Relaxed structures: La2NiGa

In La2NiGa, every Ga atom was replaced by Si or Zn. Each began in the structure of La2NiGa, and the atoms and the lattice relaxed within its symmetry.

La2NiGa (R3m), relaxed in PBEsol (our DFT code):
{"group": "R3m", "cell": {"a": 4.362, "c": 16.587}, "sites": [["Ga", "3a", 0, 0, 0.7651], ["La", "3a", 0, 0, 0.1967], ["La", "3a", 0, 0, 0.9934], ["Ni", "3a", 0, 0, 0.4205]]}

La2NiGa (R3m), relaxed in AM05 (VASP):
{"group": "R3m", "cell": {"a": 4.363, "c": 16.854}, "sites": [["Ga", "3a", 0, 0, 0.235], ["La", "3a", 0, 0, 0.0048], ["La", "3a", 0, 0, 0.8056], ["Ni", "3a", 0, 0, 0.5789]]}

La2NiGa (R3m), relaxed in SCAN+rVV10 (VASP):
{"group": "R3m", "cell": {"a": 4.38, "c": 17.03}, "sites": [["Ga", "3a", 0, 0, 0.7653], ["La", "3a", 0, 0, 0.1937], ["La", "3a", 0, 0, 0.9963], ["Ni", "3a", 0, 0, 0.4205]]}

La2NiGa (R3m), relaxed in r2SCAN+SOC (our DFT code):
{"group": "R3m", "cell": {"a": 4.419, "c": 17.624}, "sites": [["Ga", "3a", 0, 0, 0.7657], ["La", "3a", 0, 0, 0.1902], ["La", "3a", 0, 0, 0.9989], ["Ni", "3a", 0, 0, 0.421]]}

La2NiGa (R3m), relaxed in HSE06 (our DFT code) (doubtful: it relaxed to a cell whose proportions differ from the given one's by over 8%):
{"group": "R3m", "cell": {"a": 4.394, "c": 19.977}, "sites": [["Ga", "3a", 0, 0, 0.7638], ["La", "3a", 0, 0, 0.0083], ["La", "3a", 0, 0, 0.1798], ["Ni", "3a", 0, 0, 0.4239]]}

La2NiGa (R3m), relaxed in LDA (CP2K):
{"group": "R3m", "cell": {"a": 4.297, "c": 17.458}, "sites": [["Ga", "3a", 0, 0, 0.2353], ["La", "3a", 0, 0, 0.0026], ["La", "3a", 0, 0, 0.8078], ["Ni", "3a", 0, 0, 0.5785]]}

La2NiSi (R3m), relaxed in PBEsol (our DFT code) (doubtful: two programs disagree under PBEsol):
{"group": "R3m", "cell": {"a": 4.191, "c": 16.888}, "sites": [["La", "3a", 0, 0, 0.2011], ["La", "3a", 0, 0, 0.9879], ["Ni", "3a", 0, 0, 0.4207], ["Si", "3a", 0, 0, 0.7661]]}

La2NiSi (R3m), relaxed in AM05 (VASP):
{"group": "R3m", "cell": {"a": 4.193, "c": 16.954}, "sites": [["La", "3a", 0, 0, 0.2], ["La", "3a", 0, 0, 0.9887], ["Ni", "3a", 0, 0, 0.4211], ["Si", "3a", 0, 0, 0.766]]}

La2NiSi (R3m), relaxed in SCAN+rVV10 (VASP):
{"group": "R3m", "cell": {"a": 4.212, "c": 17.38}, "sites": [["La", "3a", 0, 0, 0.0088], ["La", "3a", 0, 0, 0.8018], ["Ni", "3a", 0, 0, 0.581], ["Si", "3a", 0, 0, 0.2326]]}

La2NiSi (R3m), relaxed in r2SCAN+SOC (our DFT code):
{"group": "R3m", "cell": {"a": 4.229, "c": 17.806}, "sites": [["La", "3a", 0, 0, 0.0075], ["La", "3a", 0, 0, 0.8035], ["Ni", "3a", 0, 0, 0.5808], ["Si", "3a", 0, 0, 0.2324]]}

La2NiSi (R3m), relaxed in HSE06 (our DFT code) (doubtful: it relaxed to a cell whose proportions differ from the given one's by over 8%):
{"group": "R3m", "cell": {"a": 4.153, "c": 22.706}, "sites": [["La", "3a", 0, 0, 0.8233], ["La", "3a", 0, 0, 0.9889], ["Ni", "3a", 0, 0, 0.5749], ["Si", "3a", 0, 0, 0.2371]]}

La2NiSi (R3m), relaxed in LDA (CP2K):
{"group": "R3m", "cell": {"a": 4.126, "c": 17.856}, "sites": [["La", "3a", 0, 0, 0.1966], ["La", "3a", 0, 0, 0.993], ["Ni", "3a", 0, 0, 0.42], ["Si", "3a", 0, 0, 0.7661]]}

La2NiZn (R3m), relaxed in PBEsol (our DFT code):
{"group": "R3m", "cell": {"a": 4.346, "c": 17.25}, "sites": [["La", "3a", 0, 0, 0.0009], ["La", "3a", 0, 0, 0.8089], ["Ni", "3a", 0, 0, 0.5775], ["Zn", "3a", 0, 0, 0.2369]]}

La2NiZn (R3m), relaxed in AM05 (VASP):
{"group": "R3m", "cell": {"a": 4.344, "c": 17.51}, "sites": [["La", "3a", 0, 0, 0.8103], ["La", "3a", 0, 0, 0.9998], ["Ni", "3a", 0, 0, 0.5769], ["Zn", "3a", 0, 0, 0.2372]]}

La2NiZn (R3m), relaxed in r2SCAN+SOC (our DFT code):
{"group": "R3m", "cell": {"a": 4.367, "c": 18.769}, "sites": [["La", "3a", 0, 0, 0.8148], ["La", "3a", 0, 0, 0.9961], ["Ni", "3a", 0, 0, 0.5756], ["Zn", "3a", 0, 0, 0.2377]]}

La2NiZn (R3m), relaxed in HSE06 (our DFT code) (doubtful: it relaxed to a cell whose proportions differ from the given one's by over 8%):
{"group": "R3m", "cell": {"a": 4.34, "c": 20.491}, "sites": [["La", "3a", 0, 0, 0.0079], ["La", "3a", 0, 0, 0.1802], ["Ni", "3a", 0, 0, 0.4267], ["Zn", "3a", 0, 0, 0.761]]}

La2NiZn (R3m), relaxed in LDA (CP2K):
{"group": "R3m", "cell": {"a": 4.239, "c": 18.447}, "sites": [["La", "3a", 0, 0, 0.8115], ["La", "3a", 0, 0, 0.9993], ["Ni", "3a", 0, 0, 0.5757], ["Zn", "3a", 0, 0, 0.2377]]}

La2NiSi (R3m), held on the lattice of La2NiGa, relaxed in r2SCAN (our DFT code):
{"group": "R3m", "cell": {"a": 4.42, "c": 17.575}, "sites": [["La", "3a", 0, 0, 0.1922], ["La", "3a", 0, 0, 0.9946], ["Ni", "3a", 0, 0, 0.4202], ["Si", "3a", 0, 0, 0.7688]]}

La2NiSi (R3m), held on the lattice of La2NiGa, relaxed in PBEsol (our DFT code):
{"group": "R3m", "cell": {"a": 4.362, "c": 16.589}, "sites": [["La", "3a", 0, 0, 0.0108], ["La", "3a", 0, 0, 0.8017], ["Ni", "3a", 0, 0, 0.5791], ["Si", "3a", 0, 0, 0.2326]]}

La2NiSi (R3m), held on the lattice of La2NiGa, relaxed in AM05 (VASP):
{"group": "R3m", "cell": {"a": 4.363, "c": 16.854}, "sites": [["La", "3a", 0, 0, 0.0088], ["La", "3a", 0, 0, 0.8042], ["Ni", "3a", 0, 0, 0.5788], ["Si", "3a", 0, 0, 0.2324]]}

La2NiSi (R3m), held on the lattice of La2NiGa, relaxed in r2SCAN+SOC (our DFT code):
{"group": "R3m", "cell": {"a": 4.419, "c": 17.622}, "sites": [["La", "3a", 0, 0, 0.0052], ["La", "3a", 0, 0, 0.808], ["Ni", "3a", 0, 0, 0.5798], ["Si", "3a", 0, 0, 0.2312]]}

La2NiSi (R3m), held on the lattice of La2NiGa, relaxed in HSE06 (our DFT code) (doubtful: it relaxed to a cell whose proportions differ from the given one's by over 8%):
{"group": "R3m", "cell": {"a": 4.394, "c": 19.974}, "sites": [["La", "3a", 0, 0, 0.8204], ["La", "3a", 0, 0, 0.9939], ["Ni", "3a", 0, 0, 0.576], ["Si", "3a", 0, 0, 0.2339]]}

La2NiSi (R3m), held on the lattice of La2NiGa, relaxed in LDA (CP2K):
{"group": "R3m", "cell": {"a": 4.297, "c": 17.461}, "sites": [["La", "3a", 0, 0, 0.1937], ["La", "3a", 0, 0, 0.9946], ["Ni", "3a", 0, 0, 0.4203], ["Si", "3a", 0, 0, 0.7672]]}
